Relaxed structures: Al2PAs

In Al2PAs, every As atom was replaced by N or Sb. Each began in the structure of Al2PAs, and the atoms and the lattice relaxed within its symmetry.

Al2PAs (R3m), relaxed in PBEsol (VASP):
{"group": "R3m", "cell": {"a": 3.942, "c": 38.64}, "sites": [["Al", "3a", 0, 0, 0.25], ["Al", "3a", 0, 0, 0.5025], ["Al", "3a", 0, 0, 0.75], ["Al", "3a", 0, 0, 0.9975], ["As", "3a", 0, 0, 0.0611], ["As", "3a", 0, 0, 0.8135], ["P", "3a", 0, 0, 0.3114], ["P", "3a", 0, 0, 0.5638]]}

Al2PN (R3m), relaxed in PBEsol (VASP):
{"group": "R3m", "cell": {"a": 3.452, "c": 34.837}, "sites": [["Al", "3a", 0, 0, 0.0147], ["Al", "3a", 0, 0, 0.2509], ["Al", "3a", 0, 0, 0.4871], ["Al", "3a", 0, 0, 0.7509], ["N", "3a", 0, 0, 0.0691], ["N", "3a", 0, 0, 0.8052], ["P", "3a", 0, 0, 0.3179], ["P", "3a", 0, 0, 0.5543]]}

Al2PN (R3m), relaxed in LDA (Quantum ESPRESSO):
{"group": "R3m", "cell": {"a": 3.424, "c": 34.622}, "sites": [["Al", "3a", 0, 0, 0.2491], ["Al", "3a", 0, 0, 0.5129], ["Al", "3a", 0, 0, 0.749], ["Al", "3a", 0, 0, 0.9853], ["N", "3a", 0, 0, 0.1948], ["N", "3a", 0, 0, 0.9309], ["P", "3a", 0, 0, 0.4457], ["P", "3a", 0, 0, 0.6822]]}

Al2PSb (R3m), relaxed in PBEsol (VASP):
{"group": "R3m", "cell": {"a": 4.107, "c": 40.483}, "sites": [["Al", "3a", 0, 0, 0.2501], ["Al", "3a", 0, 0, 0.5081], ["Al", "3a", 0, 0, 0.7503], ["Al", "3a", 0, 0, 0.9923], ["P", "3a", 0, 0, 0.3088], ["P", "3a", 0, 0, 0.5667], ["Sb", "3a", 0, 0, 0.058], ["Sb", "3a", 0, 0, 0.8157]]}

Al2PSb (R3m), relaxed in LDA (CP2K):
{"group": "R3m", "cell": {"a": 4.072, "c": 40.065}, "sites": [["Al", "3a", 0, 0, 0.0073], ["Al", "3a", 0, 0, 0.2498], ["Al", "3a", 0, 0, 0.4924], ["Al", "3a", 0, 0, 0.7499], ["P", "3a", 0, 0, 0.4336], ["P", "3a", 0, 0, 0.691], ["Sb", "3a", 0, 0, 0.1844], ["Sb", "3a", 0, 0, 0.9417]]}

Al2PSb (R3m), held on the lattice of Al2PAs, relaxed in PBEsol (VASP):
{"group": "R3m", "cell": {"a": 3.942, "c": 38.636}, "sites": [["Al", "3a", 0, 0, 0.0091], ["Al", "3a", 0, 0, 0.2497], ["Al", "3a", 0, 0, 0.4908], ["Al", "3a", 0, 0, 0.7501], ["P", "3a", 0, 0, 0.4319], ["P", "3a", 0, 0, 0.6907], ["Sb", "3a", 0, 0, 0.1845], ["Sb", "3a", 0, 0, 0.9432]]}

Al2PSb (R3m), held on the lattice of Al2PAs, relaxed in LDA (CP2K):
{"group": "R3m", "cell": {"a": 3.909, "c": 38.322}, "sites": [["Al", "3a", 0, 0, 0.2499], ["Al", "3a", 0, 0, 0.5085], ["Al", "3a", 0, 0, 0.7502], ["Al", "3a", 0, 0, 0.9917], ["P", "3a", 0, 0, 0.3093], ["P", "3a", 0, 0, 0.5675], ["Sb", "3a", 0, 0, 0.0574], ["Sb", "3a", 0, 0, 0.8154]]}
